Relaxed structures: Mg2SnO4

In Mg2SnO4, every Sn atom was replaced by Si or Zr. Each began in the structure of Mg2SnO4, and the atoms and the lattice relaxed within its symmetry.

Mg2SnO4 (Fd-3m), relaxed in WC (SIESTA):
{"group": "Fd-3m", "origin": 2, "cell": {"a": 8.647}, "sites": [["Mg", "16d", 0, 0, 0.5], ["O", "32e", 0.0085, 0.0085, 0.7415], ["Sn", "8a", 0.125, 0.125, 0.125]]}

Mg2SiO4 (Fd-3m), relaxed in PBE (VASP):
{"group": "Fd-3m", "origin": 2, "cell": {"a": 8.142}, "sites": [["Mg", "16d", 0, 0, 0.5], ["O", "32e", 0.0058, 0.0058, 0.2442], ["Si", "8a", 0.125, 0.125, 0.125]]}

Mg2SiO4 (Fd-3m), relaxed in WC (SIESTA):
{"group": "Fd-3m", "origin": 2, "cell": {"a": 8.108}, "sites": [["Mg", "16d", 0, 0, 0.5], ["O", "32e", 0.0053, 0.0053, 0.2447], ["Si", "8a", 0.125, 0.125, 0.125]]}

Mg2ZrO4 (Fd-3m), relaxed in LDA (GPAW):
{"group": "Fd-3m", "origin": 2, "cell": {"a": 8.522}, "sites": [["Mg", "16d", 0, 0, 0.5], ["O", "32e", 0.007, 0.007, 0.743], ["Zr", "8a", 0.125, 0.125, 0.125]]}

Mg2ZrO4 (Fd-3m), relaxed in WC (SIESTA):
{"group": "Fd-3m", "origin": 2, "cell": {"a": 8.669}, "sites": [["Mg", "16d", 0, 0, 0.5], ["O", "32e", 0.0069, 0.0069, 0.7431], ["Zr", "8a", 0.125, 0.125, 0.125]]}
